Relaxed structures: Sr3MnN3

In Sr3MnN3, one N atom in 12 was replaced by B, P or S. All runs used one cell of 28 atoms, in which the atoms and the lattice relaxed.

Sr3MnN3 (P63/m), spin-polarized, relaxed in r2SCAN:
{"group": "P6_3/m", "cell": {"a": 7.631, "c": 5.279}, "sites": [["Mn", "2c", "1/3", "2/3", 0.25], ["N", "6h", 0.1202, 0.6943, 0.25], ["Sr", "6h", 0.089, 0.7254, 0.75]]}

B substituting for N in Sr3MnN3 (P63/m), 1 in 12, spin-polarized, relaxed in r2SCAN:
28
Lattice="7.7152 0.0665 0 -3.8001 6.6504 0 0 0 10.5688" pbc="T T T"
Sr 2.599 0.701 1.321
Sr 6.07 1.841 1.321
N 0.75 2.829 1.321
Sr 3.14 4.234 1.321
Mn 0.147 4.444 1.321
B -1.64 4.62 1.321
N 1.083 5.89 1.321
N 2.85 0.883 3.996
N 5.587 2.068 3.988
Mn 3.885 2.277 3.982
Sr 0.757 2.457 3.973
N 3.148 3.843 3.981
Sr -2.113 4.842 4.022
Sr 1.384 6.101 3.981
Sr 2.469 0.613 6.606
Sr 6.009 1.892 6.606
N 0.719 2.831 6.606
Sr 3.133 4.272 6.606
Mn 0.016 4.443 6.606
N -1.735 4.626 6.606
N 1.056 5.86 6.606
N 2.85 0.883 9.215
N 5.587 2.068 9.223
Mn 3.885 2.277 9.229
Sr 0.757 2.457 9.238
N 3.148 3.843 9.23
Sr -2.113 4.842 9.189
Sr 1.384 6.101 9.23

B substituting for N in Sr3MnN3 (P63/m), 1 in 12, spin-polarized, relaxed in PBEsol:
28
Lattice="7.6691 0.0515 0 -3.7899 6.6132 0 0 0 10.4011" pbc="T T T"
Sr 2.557 0.671 1.3
Sr 6.027 1.814 1.3
N 0.758 2.808 1.3
Sr 3.112 4.219 1.3
Mn 0.147 4.417 1.3
B -1.645 4.566 1.3
N 1.051 5.882 1.3
N 2.866 0.855 3.945
N 5.543 2.088 3.93
Mn 3.846 2.251 3.924
Sr 0.733 2.422 3.9
N 3.107 3.791 3.924
Sr 1.39 6.075 3.908
Sr -2.116 4.808 3.95
Sr 2.425 0.596 6.501
Sr 5.983 1.856 6.501
N 0.759 2.868 6.501
Sr 3.104 4.255 6.501
Mn 0.01 4.417 6.501
N -1.697 4.526 6.501
N 0.981 5.829 6.501
N 2.866 0.855 9.056
N 5.543 2.088 9.071
Mn 3.846 2.251 9.077
Sr 0.733 2.422 9.101
N 3.107 3.791 9.078
Sr -2.116 4.808 9.051
Sr 1.39 6.075 9.094

P substituting for N in Sr3MnN3 (P63/m), 1 in 12, spin-polarized, relaxed in r2SCAN:
28
Lattice="7.9237 0.0953 0 -3.8788 6.6287 0 0 0 10.6402" pbc="T T T"
Sr 2.702 0.798 1.33
Sr 6.297 1.788 1.33
N 0.899 2.82 1.33
Sr 3.207 4.228 1.33
Mn 0.253 4.449 1.33
P -1.894 4.655 1.33
N 1.261 5.892 1.33
N 2.944 0.884 4.042
N 5.696 2.085 4.023
Mn 3.992 2.291 4.042
Sr 0.843 2.462 3.998
N 3.227 3.851 4.043
Sr 1.415 6.102 3.992
Sr -2.261 4.868 4.194
Sr 2.567 0.67 6.65
Sr 6.246 1.907 6.65
N 0.811 2.865 6.65
Sr 3.136 4.232 6.65
Mn 0.047 4.445 6.65
N -1.647 4.493 6.65
N 1.034 5.808 6.65
Sr -2.261 4.868 9.106
N 2.944 0.884 9.258
N 5.696 2.085 9.277
Mn 3.992 2.291 9.258
Sr 0.843 2.462 9.302
N 3.227 3.851 9.257
Sr 1.415 6.102 9.308

P substituting for N in Sr3MnN3 (P63/m), 1 in 12, spin-polarized, relaxed in PBEsol:
28
Lattice="7.8324 0.0841 0 -3.8427 6.5705 0 0 0 10.4977" pbc="T T T"
Sr 2.657 0.751 1.312
Sr 6.215 1.75 1.312
N 0.892 2.811 1.312
Sr 3.186 4.205 1.312
Mn 0.263 4.397 1.312
P -1.844 4.562 1.312
N 1.174 5.847 1.312
N 2.933 0.866 3.982
N 5.625 2.104 3.974
Mn 3.926 2.261 3.966
Sr 0.796 2.425 3.951
N 3.166 3.801 3.981
Sr 1.426 6.044 3.965
Sr -2.235 4.812 4.137
Sr 2.543 0.634 6.561
Sr 6.148 1.863 6.561
N 0.815 2.846 6.561
Sr 3.117 4.218 6.561
Mn 0.046 4.387 6.561
N -1.657 4.475 6.561
N 1.026 5.793 6.561
Sr -2.235 4.812 8.985
N 2.933 0.866 9.14
N 5.625 2.104 9.148
N 3.166 3.801 9.141
Mn 3.926 2.261 9.156
Sr 0.796 2.425 9.172
Sr 1.426 6.044 9.157

S substituting for N in Sr3MnN3 (P63/m), 1 in 12, spin-polarized, relaxed in r2SCAN:
28
Lattice="7.862 0.0369 0 -3.8984 6.594 0 0 0 10.6912" pbc="T T T"
Sr 2.631 0.772 1.336
Sr 6.172 1.711 1.336
N 0.84 2.795 1.336
Sr 3.107 4.166 1.336
Mn 0.154 4.401 1.336
S -1.994 4.631 1.336
N 1.181 5.817 1.336
N 2.896 0.816 4.02
N 5.671 2.034 3.998
Mn 3.946 2.238 4.009
Sr 0.796 2.397 4.047
N 3.197 3.804 4.037
Sr 1.387 6.028 4.048
Sr -2.206 4.835 4.21
Sr 2.594 0.625 6.682
Sr 6.131 1.855 6.682
N 0.77 2.791 6.682
Sr 3.134 4.206 6.682
Mn 0.044 4.391 6.682
N -1.723 4.556 6.682
N 1.076 5.814 6.682
Sr -2.206 4.835 9.154
N 2.896 0.816 9.344
Sr 0.796 2.397 9.317
N 3.197 3.804 9.327
Sr 1.387 6.028 9.316
N 5.671 2.034 9.366
Mn 3.946 2.238 9.355

S substituting for N in Sr3MnN3 (P63/m), 1 in 12, spin-polarized, relaxed in PBEsol:
28
Lattice="7.7957 0.0463 0 -3.8575 6.5532 0 0 0 10.4975" pbc="T T T"
Sr 2.597 0.724 1.312
Sr 6.139 1.712 1.312
N 0.869 2.81 1.312
Sr 3.106 4.169 1.312
Mn 0.171 4.376 1.312
S -1.952 4.551 1.312
N 1.128 5.805 1.312
N 5.612 2.078 3.94
Mn 3.907 2.226 3.946
N 2.92 0.816 3.96
Sr 0.775 2.386 3.956
N 3.146 3.763 3.974
Sr 1.42 6.001 3.967
Sr -2.199 4.807 4.122
Sr 2.532 0.619 6.561
Sr 6.096 1.842 6.561
N 0.795 2.824 6.561
Sr 3.125 4.196 6.561
Mn 0.046 4.372 6.561
N -1.682 4.455 6.561
N 1.005 5.785 6.561
Sr -2.199 4.807 9
N 3.146 3.763 9.148
N 2.92 0.816 9.162
N 5.612 2.078 9.182
Mn 3.907 2.226 9.176
Sr 0.775 2.386 9.166
Sr 1.42 6.001 9.155
